Relaxed structures from a DFT study of GaAs (F-43m) with Ge on 6.25% of the Ga sites (1.4×10²¹ cm⁻³); periodic array of neutral dopants, at the undoped r2SCAN lattice

They can include metastable forms, forms that only their symmetry keeps from distorting, and reference structures, such as a clean host or a free molecule. Many lattices were held, and may come from another functional.

A doped cell (Ga15GeAs16), relaxed in r2SCAN on the undoped crystal's lattice:
{"group": "I-43m", "cell": {"a": 11.336}, "sites": [["As", "8c", 0.1272, 0.1272, 0.1272], ["As", "24g", 0.1248, 0.1248, 0.625], ["Ga", "6b", 0, 0, 0.5], ["Ga", "24g", 0.0009, 0.2509, 0.7491], ["Ge", "2a", 0, 0, 0]]}
